Relaxed structures: NaCoO2

Hydrostatic pressure was applied to NaCoO2. The atoms and the lattice relaxed at each pressure.

NaCoO2 (R-3m), relaxed in revPBE (GPAW):
{"group": "R-3m", "cell": {"a": 2.954, "c": 15.794}, "sites": [["Co", "3b", 0, 0, 0.5], ["Na", "3a", 0, 0, 0], ["O", "6c", 0, 0, 0.2292]]}

NaCoO2 (R-3m), relaxed in SCAN (GPAW):
{"group": "R-3m", "cell": {"a": 2.882, "c": 15.556}, "sites": [["Co", "3b", 0, 0, 0.5], ["Na", "3a", 0, 0, 0], ["O", "6c", 0, 0, 0.2305]]}

NaCoO2 (R-3m), at 5 GPa, relaxed in PBE (VASP):
{"group": "R-3m", "cell": {"a": 2.901, "c": 15.358}, "sites": [["Co", "3b", 0, 0, 0.5], ["Na", "3a", 0, 0, 0], ["O", "6c", 0, 0, 0.2303]]}

NaCoO2 (R-3m), at 5 GPa, relaxed in revPBE (GPAW):
{"group": "R-3m", "cell": {"a": 2.926, "c": 15.539}, "sites": [["Co", "3b", 0, 0, 0.5], ["Na", "3a", 0, 0, 0], ["O", "6c", 0, 0, 0.2301]]}

NaCoO2 (R-3m), at 5 GPa, relaxed in SCAN (GPAW):
{"group": "R-3m", "cell": {"a": 2.859, "c": 15.328}, "sites": [["Co", "3b", 0, 0, 0.5], ["Na", "3a", 0, 0, 0], ["O", "6c", 0, 0, 0.2314]]}

NaCoO2 (R-3m), at 10 GPa, relaxed in PBE (VASP):
{"group": "R-3m", "cell": {"a": 2.878, "c": 15.151}, "sites": [["Co", "3b", 0, 0, 0.5], ["Na", "3a", 0, 0, 0], ["O", "6c", 0, 0, 0.2311]]}

NaCoO2 (R-3m), at 10 GPa, relaxed in revPBE (GPAW):
{"group": "R-3m", "cell": {"a": 2.902, "c": 15.323}, "sites": [["Co", "3b", 0, 0, 0.5], ["Na", "3a", 0, 0, 0], ["O", "6c", 0, 0, 0.2309]]}

NaCoO2 (R-3m), at 10 GPa, relaxed in SCAN (GPAW):
{"group": "R-3m", "cell": {"a": 2.839, "c": 15.151}, "sites": [["Co", "3b", 0, 0, 0.5], ["Na", "3a", 0, 0, 0], ["O", "6c", 0, 0, 0.232]]}

NaCoO2 (R-3m), at 15 GPa, relaxed in PBE (VASP):
{"group": "R-3m", "cell": {"a": 2.858, "c": 14.97}, "sites": [["Co", "3b", 0, 0, 0.5], ["Na", "3a", 0, 0, 0], ["O", "6c", 0, 0, 0.2317]]}

NaCoO2 (R-3m), at 15 GPa, relaxed in revPBE (GPAW):
{"group": "R-3m", "cell": {"a": 2.88, "c": 15.136}, "sites": [["Co", "3b", 0, 0, 0.5], ["Na", "3a", 0, 0, 0], ["O", "6c", 0, 0, 0.2316]]}

NaCoO2 (R-3m), at 15 GPa, relaxed in SCAN (GPAW):
{"group": "R-3m", "cell": {"a": 2.822, "c": 14.994}, "sites": [["Co", "3b", 0, 0, 0.5], ["Na", "3a", 0, 0, 0], ["O", "6c", 0, 0, 0.2325]]}

NaCoO2 (R-3m), at 20 GPa, relaxed in PBE (VASP):
{"group": "R-3m", "cell": {"a": 2.84, "c": 14.809}, "sites": [["Co", "3b", 0, 0, 0.5], ["Na", "3a", 0, 0, 0], ["O", "6c", 0, 0, 0.2323]]}

NaCoO2 (R-3m), at 20 GPa, relaxed in revPBE (GPAW):
{"group": "R-3m", "cell": {"a": 2.861, "c": 14.97}, "sites": [["Co", "3b", 0, 0, 0.5], ["Na", "3a", 0, 0, 0], ["O", "6c", 0, 0, 0.2322]]}

NaCoO2 (R-3m), at 20 GPa, relaxed in SCAN (GPAW):
{"group": "R-3m", "cell": {"a": 2.806, "c": 14.845}, "sites": [["Co", "3b", 0, 0, 0.5], ["Na", "3a", 0, 0, 0], ["O", "6c", 0, 0, 0.233]]}
